Computed properties of PtCu2Al (R3m)

PtCu2Al was modelled from AgCu2Al (R3m; itself made from Cu3Al by substitution) by replacing Ag by Pt.

Structure relaxed by r2SCAN in the program VASP. Relaxed separately: the machine-learned potential PET-OMat-S.

Computing times, on virtual CPUs of a shared Intel Xeon server
Method | k-points | One run
r2SCAN (VASP) | 10×10×10 | not given
r2SCAN (GPAW) | 10×10×10 | 10 min on 8 CPUs
rSCAN (GPAW) | 10×10×10 | 8.7 min on 8 CPUs
PET-OMat-S | n/a | under 1 s on 1 CPU
One run is the wall time to compute the 8-atom cell from scratch, at fixed geometry with those k-points, plus any analysis of its bands, orbitals and charges, which differs between methods.

A machine-learned potential finds that this structure, once disturbed, distorts and gains at least 50 meV per atom. The density of states is a broadened average over interpolated bands, and can be 20% or more from the value at the Fermi level itself.

data_PtCu2Al
_symmetry_space_group_name_H-M 'R3m'
_symmetry_Int_Tables_number 160
_cell_length_a 4.163
_cell_length_b 4.163
_cell_length_c 20.821
_cell_angle_alpha 90
_cell_angle_beta 90
_cell_angle_gamma 120
loop_
_atom_site_label
_atom_site_fract_x
_atom_site_fract_y
_atom_site_fract_z
Al1 0 0 0.9972
Al2 0 0 0.503
Cu1 0 0 0.6316
Cu2 0 0 0.8721
Cu3 0 0 0.7554
Cu4 0 0 0.1194
Pt1 0 0 0.2437
Pt2 0 0 0.3777

Method | Formation energy (eV/atom) | Volume per atom (Å³) | Density of states at E_F (states/eV per atom)
r2SCAN | −0.448 | 13.02 | 0.23
PET-OMat-S | −0.410 | 13.36 | n/a

It has no band gap in r2SCAN, and the states at the Fermi level are mainly Cu d and Pt d.

At 0 K, PET-OMat-S finds almost no stiffness against one strain.